Relaxed structures: LuCd

Films of LuCd with (110) faces were cut to different thicknesses. Each has the bulk's composition, and bare surfaces. The in-plane lattice was held at the bulk's, and all atoms relaxed.

LuCd (Pm-3m), relaxed in r2SCAN:
{"group": "Pm-3m", "cell": {"a": 3.644}, "sites": [["Cd", "1b", 0.5, 0.5, 0.5], ["Lu", "1a", 0, 0, 0]]}

LuCd (Pm-3m), relaxed in r2SCAN+SOC:
{"group": "Pm-3m", "cell": {"a": 3.639}, "sites": [["Cd", "1b", 0.5, 0.5, 0.5], ["Lu", "1a", 0, 0, 0]]}

The (110) surface of LuCd (Pm-3m), 7.7 Å film, relaxed in r2SCAN:
6
Lattice="3.6441 0 0 0 5.1535 0 0 0 18.1037" pbc="T T F"
Cd 1.822 0 6.485
Lu 0 2.577 6.479
Lu 0 0 9.052
Cd 1.822 2.577 9.052
Cd 1.822 0 11.619
Lu 0 2.577 11.625

The (110) surface of LuCd (Pm-3m), 7.7 Å film, relaxed in PBEsol:
6
Lattice="3.6088 0 0 0 5.1037 0 0 0 18.1037" pbc="T T F"
Cd 1.804 0 6.517
Lu 0 2.552 6.511
Lu 0 0 9.052
Cd 1.804 2.552 9.052
Cd 1.804 0 11.587
Lu 0 2.552 11.593

The (110) surface of LuCd (Pm-3m), 7.7 Å film, relaxed in r2SCAN+SOC:
6
Lattice="3.6393 0 0 0 5.1468 0 0 0 18.1037" pbc="T T F"
Cd 1.82 0 6.489
Lu 0 2.573 6.481
Lu 0 0 9.052
Cd 1.82 2.573 9.052
Cd 1.82 0 11.615
Lu 0 2.573 11.622

The (110) surface of LuCd (Pm-3m), 10.2 Å film, relaxed in r2SCAN:
8
Lattice="3.6441 0 0 0 5.1535 0 0 0 20.6555" pbc="T T F"
Cd 1.822 0 6.437
Lu 0 2.577 6.485
Lu 0 0 9.001
Cd 1.822 2.577 9.078
Cd 1.822 0 11.577
Lu 0 2.577 11.655
Lu 0 0 14.17
Cd 1.822 2.577 14.218

The (110) surface of LuCd (Pm-3m), 10.2 Å film, relaxed in PBEsol:
8
Lattice="3.6088 0 0 0 5.1037 0 0 0 20.6555" pbc="T T F"
Cd 1.804 0 6.487
Lu 0 2.552 6.534
Lu 0 0 9.019
Cd 1.804 2.552 9.093
Cd 1.804 0 11.563
Lu 0 2.552 11.637
Lu 0 0 14.122
Cd 1.804 2.552 14.169

The (110) surface of LuCd (Pm-3m), 10.2 Å film, relaxed in r2SCAN+SOC:
8
Lattice="3.6393 0 0 0 5.1468 0 0 0 20.6555" pbc="T T F"
Cd 1.82 0 6.442
Lu 0 2.573 6.49
Lu 0 0 9.002
Cd 1.82 2.573 9.081
Cd 1.82 0 11.575
Lu 0 2.573 11.653
Lu 0 0 14.166
Cd 1.82 2.573 14.213

The (110) surface of LuCd (Pm-3m), 12.8 Å film, relaxed in r2SCAN:
10
Lattice="3.6441 0 0 0 5.1535 0 0 0 23.2074" pbc="T T F"
Cd 1.822 0 6.448
Lu 0 2.577 6.466
Lu 0 0 9.005
Cd 1.822 2.577 9.031
Cd 1.822 0 11.604
Lu 0 2.577 11.604
Lu 0 0 14.202
Cd 1.822 2.577 14.176
Lu 0 2.577 16.742
Cd 1.822 0 16.759

The (110) surface of LuCd (Pm-3m), 12.8 Å film, relaxed in PBEsol:
10
Lattice="3.6088 0 0 0 5.1037 0 0 0 23.2074" pbc="T T F"
Cd 1.804 0 6.501
Lu 0 2.552 6.526
Lu 0 0 9.029
Cd 1.804 2.552 9.056
Cd 1.804 0 11.604
Lu 0 2.552 11.604
Lu 0 0 14.178
Cd 1.804 2.552 14.151
Cd 1.804 0 16.707
Lu 0 2.552 16.681

The (110) surface of LuCd (Pm-3m), 12.8 Å film, relaxed in r2SCAN+SOC:
10
Lattice="3.6393 0 0 0 5.1468 0 0 0 23.2074" pbc="T T F"
Cd 1.82 0 6.456
Lu 0 2.573 6.47
Lu 0 0 9.009
Cd 1.82 2.573 9.035
Cd 1.82 0 11.604
Lu 0 2.573 11.604
Lu 0 0 14.198
Cd 1.82 2.573 14.173
Lu 0 2.573 16.737
Cd 1.82 0 16.751

The (110) surface of LuCd (Pm-3m), 15.3 Å film, relaxed in r2SCAN:
12
Lattice="3.6441 0 0 0 5.1535 0 0 0 25.7592" pbc="T T F"
Cd 1.822 0 6.43
Lu 0 2.577 6.451
Lu 0 0 8.985
Cd 1.822 2.577 9.034
Cd 1.822 0 11.565
Lu 0 2.577 11.596
Lu 0 0 14.164
Cd 1.822 2.577 14.194
Cd 1.822 0 16.725
Lu 0 2.577 16.774
Lu 0 0 19.308
Cd 1.822 2.577 19.329

The (110) surface of LuCd (Pm-3m), 15.3 Å film, relaxed in PBEsol:
12
Lattice="3.6088 0 0 0 5.1037 0 0 0 25.7592" pbc="T T F"
Cd 1.804 0 6.496
Lu 0 2.552 6.523
Lu 0 0 9.024
Cd 1.804 2.552 9.074
Cd 1.804 0 11.573
Lu 0 2.552 11.608
Lu 0 0 14.151
Cd 1.804 2.552 14.186
Cd 1.804 0 16.685
Lu 0 2.552 16.735
Lu 0 0 19.236
Cd 1.804 2.552 19.263

The (110) surface of LuCd (Pm-3m), 15.3 Å film, relaxed in r2SCAN+SOC:
12
Lattice="3.6393 0 0 0 5.1468 0 0 0 25.7592" pbc="T T F"
Cd 1.82 0 6.438
Lu 0 2.573 6.459
Lu 0 0 8.99
Cd 1.82 2.573 9.04
Cd 1.82 0 11.566
Lu 0 2.573 11.598
Lu 0 0 14.161
Cd 1.82 2.573 14.193
Cd 1.82 0 16.719
Lu 0 2.573 16.77
Lu 0 0 19.301
Cd 1.82 2.573 19.321
